Relaxed structures: Ga2S2Te

In Ga2S2Te, one Ga atom in 12 was replaced by Li or Pd. All runs used one cell of 30 atoms, in which the atoms and the lattice relaxed.

Li substituting for Ga in Ga2S2Te (I41md), 1 in 12, relaxed in r2SCAN (VASP):
30
Lattice="0 7.2057 0.1113 7.2527 0 0 3.6264 3.3633 -15.2956" pbc="T T T"
Te 7.253 6.017 -13.915
S 3.626 8.573 -13.064
S 3.626 5.106 -12.973
Ga 5.123 6.854 -12.533
Ga 9.382 6.854 -12.533
Te 7.253 3.986 -12.029
S 5.44 7.151 -10.376
S 9.066 7.151 -10.376
Ga 7.253 5.794 -10.085
Li 7.253 8.673 -10.087
Te 3.626 3.556 -9.159
S 7.253 1.903 -7.917
S 7.253 5.292 -7.875
Ga 5.688 3.528 -7.622
Ga 8.818 3.528 -7.622
Te 3.626 7.244 -6.614
S 1.913 3.616 -5.324
S 5.339 3.616 -5.324
Ga 3.626 2.036 -5.106
Ga 3.626 5.188 -5.08
Te 7.253 7.193 -4.088
S 3.626 1.669 -2.812
S 3.626 5.465 -2.768
Ga 2.032 7.166 -2.511
Ga 5.221 7.166 -2.511
Te 7.253 3.468 -1.619
S 1.703 7.087 -0.214
S 5.55 7.087 -0.214
Ga 7.253 1.482 0.019
Ga 7.253 5.482 -0.045

Li substituting for Ga in Ga2S2Te (I41md), 1 in 12, relaxed in PBEsol (GPAW):
30
Lattice="0 7.1434 0.0952 7.2094 0 0 3.6047 3.3671 -15.2103" pbc="T T T"
Te 7.209 5.964 -13.875
S 3.605 8.554 -13
S 3.605 5.045 -12.88
Ga 5.101 6.817 -12.478
Ga 9.318 6.817 -12.478
Te 7.209 3.965 -11.99
S 5.377 7.126 -10.291
S 9.042 7.126 -10.291
Ga 7.209 5.756 -10.04
Li 7.209 8.634 -10.046
Te 3.605 3.521 -9.128
S 7.209 1.833 -7.839
S 7.209 5.272 -7.805
Ga 5.651 3.494 -7.575
Ga 8.768 3.494 -7.575
Te 3.605 7.213 -6.642
S 1.869 3.607 -5.265
S 5.341 3.607 -5.265
Ga 3.605 2.032 -5.08
Ga 3.605 5.179 -5.079
Te 7.209 7.178 -4.125
S 3.605 1.714 -2.769
S 3.605 5.413 -2.754
Ga 2.012 7.131 -2.524
Ga 5.198 7.131 -2.524
Te 7.209 3.42 -1.679
S 1.723 7.028 -0.212
S 5.486 7.028 -0.212
Ga 7.209 5.42 -0.087
Ga 7.209 1.477 0.009

Pd substituting for Ga in Ga2S2Te (I41md), 1 in 12, spin-polarized, relaxed in r2SCAN (VASP):
30
Lattice="0 7.2786 0.0212 7.0919 0 0 3.546 3.5948 -15.2256" pbc="T T T"
Ga 3.546 5.167 -15.199
Ga 3.546 9.228 -15.19
Te 7.092 7.227 -14.301
S 3.546 5.459 -12.917
S 3.546 8.906 -12.916
Ga 5.131 7.187 -12.645
Ga 9.052 7.187 -12.645
Te 7.092 3.797 -11.761
Pd 7.092 8.912 -10.478
S 5.427 7.24 -10.375
S 8.757 7.24 -10.375
Ga 7.092 5.68 -10.044
Te 3.546 3.675 -9.234
S 7.092 1.982 -8.026
S 7.092 5.407 -7.786
Ga 5.547 3.64 -7.62
Ga 8.637 3.64 -7.62
Te 3.546 7.26 -6.637
S 1.849 3.611 -5.334
S 5.243 3.611 -5.334
Ga 3.546 2.009 -5.071
Ga 3.546 5.214 -5.062
Te 7.092 7.261 -4.144
S 3.546 1.697 -2.788
S 3.546 5.53 -2.779
Ga 1.974 7.253 -2.515
Ga 5.118 7.253 -2.515
Te 7.092 3.607 -1.556
S 1.696 7.243 -0.23
S 5.396 7.243 -0.23

Pd substituting for Ga in Ga2S2Te (I41md), 1 in 12, spin-polarized, relaxed in PBEsol (GPAW) (doubtful):
30
Lattice="0 7.0506 -0.0259 7.0165 0 0 3.5082 3.5809 -15.2472" pbc="T T T"
Ga 3.508 5.179 -15.224
Ga 3.508 9.085 -15.238
Te 7.016 7.16 -14.416
S 3.508 5.404 -12.921
S 3.508 8.867 -12.937
Ga 5.103 7.142 -12.707
Ga 8.93 7.142 -12.707
Te 7.016 3.605 -12.015
S 5.392 7.156 -10.42
S 8.64 7.156 -10.42
Pd 7.016 8.818 -10.294
Ga 7.016 5.449 -10.195
Te 3.508 3.44 -9.291
S 7.016 5.183 -7.907
S 7.016 8.719 -7.833
Ga 5.488 3.403 -7.637
Ga 8.545 3.403 -7.637
Te 3.508 7.081 -6.753
S 1.778 3.545 -5.331
S 5.239 3.545 -5.331
Ga 3.508 1.98 -5.062
Ga 3.508 5.115 -5.112
Te 7.016 7.084 -4.223
S 3.508 1.757 -2.762
S 3.508 5.337 -2.804
Ga 1.939 7.071 -2.555
Ga 5.077 7.071 -2.555
Te 7.016 3.545 -1.638
S 1.733 7.074 -0.248
S 5.284 7.074 -0.248
